Computed properties of TiNbAu (P-3m1)

The starting structure is a calculated one from the Alexandria database (agm003610493).

How was it computed?
We optimised the atoms and lattice with plane-wave r2SCAN in our DFT code, keeping the symmetry. For comparison we relaxed it with the hybrid HSE06 (our DFT code).

Computing times, on virtual CPUs of a shared AMD EPYC server
Method | k-points | One run
r2SCAN (our DFT code) | 9×9×6 | 38 s on 1 CPU
OFR2 (VASP) | 9×9×6 | not given
r2SCAN+rVV10 (VASP) | 9×9×6 | not given
HSE06 (our DFT code) | 7×7×5 | 33 s on 4 CPUs
RPA@r2SCAN (VASP) | n/a | not given
PBEsol+DMFT (w2dynamics) | 10×10×8 | not given
One run is the wall time to compute the 6-atom cell from scratch, at fixed geometry with those k-points, plus any analysis of its bands, orbitals and charges, which differs between methods. The RPA's time for a cell covers about twenty starts of its program, on the primitive cell and several k-meshes, which count as one run. DMFT's k-points and times are for primitive cells, which can have fewer atoms, and one run covers its bands and all the iterations of its loop.

The plasma energy is the unscreened one, from the bands' slopes on the Fermi surface, which was sampled on a fine grid of its own, and not on the k-mesh. It is not the plasmon's energy, which is shifted by transitions between bands. Among metals that have been measured, Drude fits to optical data mostly come within 10% of such values for simple and noble metals. They are up to about 40% lower for transition metals and their compounds, and lower still for strongly correlated ones. The mean over directions is a root mean square. Spin-orbit coupling can matter with Au: in tests on metals with 5d elements, it lowered the plasma energy by 5% typically and 17% at most. The resistivity is only the part that phonons cause in a perfect, ordered crystal, by the Boltzmann equation with harmonic phonons and no thermal expansion. In tests, half of 74 compounds measured 1.1 to 2 times r2SCAN's value, or 1.2 to 2.1 times PBEsol's, in part from their defects. A quarter measured more, carbides often several times as much, and a few about a third less than was computed. Spin-orbit coupling is left out, and can matter with Au: in tests with Ta, W, Re, Ir and Pt, leaving it out put the resistivity 4 to 36% low. The mean over directions is the inverse of the mean conductivity, and is near a polycrystal's value. HSE06 tends to make a metal's bands too wide and its moments too large, so a GGA is often nearer to measurement.

What does the calculation predict?
Property | r2SCAN | HSE06
Formation energy (eV/atom) | −0.269 | −0.242
Volume per atom (Å³) | 16.93 | 16.82
Resistivity from phonons at 300 K (mean over directions), in μΩ cm | 76.9 | n/a
Drude plasma energy (mean over directions), in eV | 2.51 | n/a

It has no band gap in r2SCAN, and the states at the Fermi level are mainly Ti d and Nb d. It has none in HSE06 either. Dynamical mean-field theory (PBEsol+DMFT in w2dynamics; U = 3 eV and J = 0.48 eV on Nb d; U = 3.7 eV and J = 0.57 eV on Ti d) describes the paramagnet at 600 K. Such results depend on U and J. The paramagnet is a Fermi liquid. It has a mass enhancement of 1.2 and no large unscreened d moment.

What is known of its stability?
At 0 K, r2SCAN finds no imaginary vibration in a supercell of 108 atoms. The RPA's numerical error is about 5 meV per atom in a crystal with a clear gap and 15 in one without, or at times three times that, so it doesn't resolve smaller differences. In RPA@r2SCAN (VASP), at the r2SCAN geometry, this crystal's formation energy from the elements is −0.237 eV/atom.

Where are the atoms?
The crystal is trigonal (P-3m1). Its primitive cell in fractional coordinates:
a, b, c = 4.49, 4.49, 5.817 Å; α, β, γ = 90°, 90°, 120°
Ti 0 0 0.2446
Ti 0 0 0.7554
Nb 0.3333 0.6667 0.0907
Nb 0.6667 0.3333 0.9093
Au 0.3333 0.6667 0.6037
Au 0.6667 0.3333 0.3963